Relaxed structures: HfZrCN

One point defect at a time was put into HfZrCN: C vacancy; Hf vacancy; He interstitial. The perfect cell has 28 atoms. Its lattice was held, and the atoms relaxed.

HfZrCN (R3m), relaxed in r2SCAN (VASP):
{"group": "R3m", "cell": {"a": 3.26, "c": 16.005}, "sites": [["C", "3a", 0, 0, 0.2481], ["Hf", "3a", 0, 0, 0.5011], ["N", "3a", 0, 0, 0.7521], ["Zr", "3a", 0, 0, 0.9987]]}

A neutral C vacancy in HfZrCN (R3m), 28-atom cell, relaxed in r2SCAN (VASP):
{"group": "R3", "cell": {"a": 8.626, "c": 16.005}, "sites": [["C", "9b", 0.049, 0.2403, 0.7048], ["C", "9b", 0.1419, 0.7153, 0.0374], ["Hf", "3a", 0, 0, 0.7835], ["Hf", "9b", 0.0464, 0.2378, 0.4508], ["Hf", "9b", 0.1335, 0.7141, 0.7886], ["N", "3a", 0, 0, 0.5335], ["N", "9b", 0.0467, 0.238, 0.2], ["N", "9b", 0.1404, 0.7132, 0.533], ["Zr", "3a", 0, 0, 0.2877], ["Zr", "9b", 0.0461, 0.2448, 0.9504], ["Zr", "9b", 0.1429, 0.7145, 0.2876]]}

A neutral Hf vacancy in HfZrCN (R3m), 28-atom cell, relaxed in r2SCAN (VASP):
{"group": "R3", "cell": {"a": 8.626, "c": 16.005}, "sites": [["C", "3a", 0, 0, 0.1786], ["C", "9b", 0.0516, 0.2526, 0.8435], ["C", "9b", 0.1411, 0.7115, 0.1805], ["Hf", "9b", 0.0504, 0.2444, 0.5947], ["Hf", "9b", 0.14, 0.7168, 0.9274], ["N", "3a", 0, 0, 0.679], ["N", "9b", 0.043, 0.2373, 0.3421], ["N", "9b", 0.1282, 0.7181, 0.6814], ["Zr", "3a", 0, 0, 0.4296], ["Zr", "9b", 0.0485, 0.2337, 0.0917], ["Zr", "9b", 0.1477, 0.7142, 0.4336]]}

A neutral He interstitial in HfZrCN (R3m), 28-atom cell, relaxed in r2SCAN (VASP):
{"group": "R3", "cell": {"a": 8.626, "c": 16.005}, "sites": [["C", "3a", 0, 0, 0.1831], ["C", "9b", 0.0472, 0.2377, 0.8472], ["C", "9b", 0.1439, 0.7156, 0.1807], ["He", "3a", 0, 0, 0.0462], ["Hf", "3a", 0, 0, 0.922], ["Hf", "9b", 0.0498, 0.238, 0.5948], ["Hf", "9b", 0.1422, 0.7131, 0.9284], ["N", "3a", 0, 0, 0.676], ["N", "9b", 0.0468, 0.2381, 0.3438], ["N", "9b", 0.134, 0.7167, 0.6754], ["Zr", "3a", 0, 0, 0.4304], ["Zr", "9b", 0.0486, 0.2466, 0.0992], ["Zr", "9b", 0.1423, 0.7145, 0.4291]]}

A neutral He interstitial in HfZrCN (R3m), 28-atom cell, relaxed in PBEsol (VASP):
{"group": "R3", "cell": {"a": 8.573, "c": 15.885}, "sites": [["C", "3a", 0, 0, 0.1827], ["C", "9b", 0.0472, 0.2377, 0.847], ["C", "9b", 0.1438, 0.7153, 0.1805], ["He", "3a", 0, 0, 0.0465], ["Hf", "3a", 0, 0, 0.9227], ["Hf", "9b", 0.0492, 0.2379, 0.5951], ["Hf", "9b", 0.1424, 0.7132, 0.9287], ["N", "3a", 0, 0, 0.6764], ["N", "9b", 0.047, 0.2381, 0.344], ["N", "9b", 0.1345, 0.7167, 0.6757], ["Zr", "3a", 0, 0, 0.4299], ["Zr", "9b", 0.0487, 0.2463, 0.0986], ["Zr", "9b", 0.1425, 0.7146, 0.4289]]}
